Ag3InTiSe4 (P-43m)

The starting structure is a calculated one from the Open Quantum Materials Database.

We optimised the atoms and lattice with plane-wave HSE06 in VASP, keeping the symmetry. For comparison we relaxed it with r2SCAN (VASP), the machine-learned potential MACE-MPA-0 and rMS-RPBEl (VASP).

Computing times, on virtual CPUs of a shared Intel Xeon server
Method | k-points | One run
HSE06 (VASP) | 3×3×3 | not given
r2SCAN (VASP) | 4×4×4 | not given
rMS-RPBEl (VASP) | 4×4×4 | not given
SCAN (GPAW) | 4×4×4 | 2.4 min on 6 CPUs
M06-SX (VASP) | 3×3×3 | not given
MACE-MPA-0 | n/a | under 1 s on 1 CPU
One run is the wall time to compute the 9-atom cell from scratch, at fixed geometry with those k-points, plus any analysis of its bands, orbitals and charges, which differs between methods. Semilocal runs correct the energies, forces and stresses of HSE06 (VASP) and M06-SX (VASP) for a coarse k-mesh, and a single run's time leaves them out.

rMS-RPBEl is a regularised meta-GGA “made simple”, meant for molecules on metals. rMS-RPBEl typically makes a semiconductor's gap 0.8 eV too narrow. The HSE06 k-mesh is coarse, which can put its gap about 0.05 eV off.

The crystal is cubic (P-43m). Its primitive cell in POSCAR format:
Ag3InTiSe4
1.0
6.3945 0 0
0 6.3945 0
0 0 6.3945
Ti Se Ag In
1 4 3 1
Direct
0.5 0.5 0.5
0.2814 0.2814 0.2814
0.2814 0.7186 0.7186
0.7186 0.7186 0.2814
0.7186 0.2814 0.7186
0 0.5 0.5
0.5 0 0.5
0.5 0.5 0
0 0 0

In has 4 Se at 3.12 Å.

At 0 K, PBEsol in the program VASP finds no imaginary vibration at the zone centre, though MACE-MPA-0 finds it unstable against strain.

Property | HSE06 | r2SCAN | MACE-MPA-0 | rMS-RPBEl
Band gap (eV) | 2.16 | 1.48 | n/a | 1.43
Formation energy (eV/atom) | −0.595 | −0.547 | −0.454 | −0.420
Volume per atom (Å³) | 29.05 | 28.32 | 29.35 | 28.91
Harmonic-mean electron mass (m_e) | 1.530 | 1.287 | n/a | 1.280
Harmonic-mean hole mass (m_e) | 0.63 | 0.63 | n/a | 0.64

In HSE06 the gap is indirect. Local-orbital LDA in the program SIESTA disagrees on the volume per atom, giving 26.12 Å³.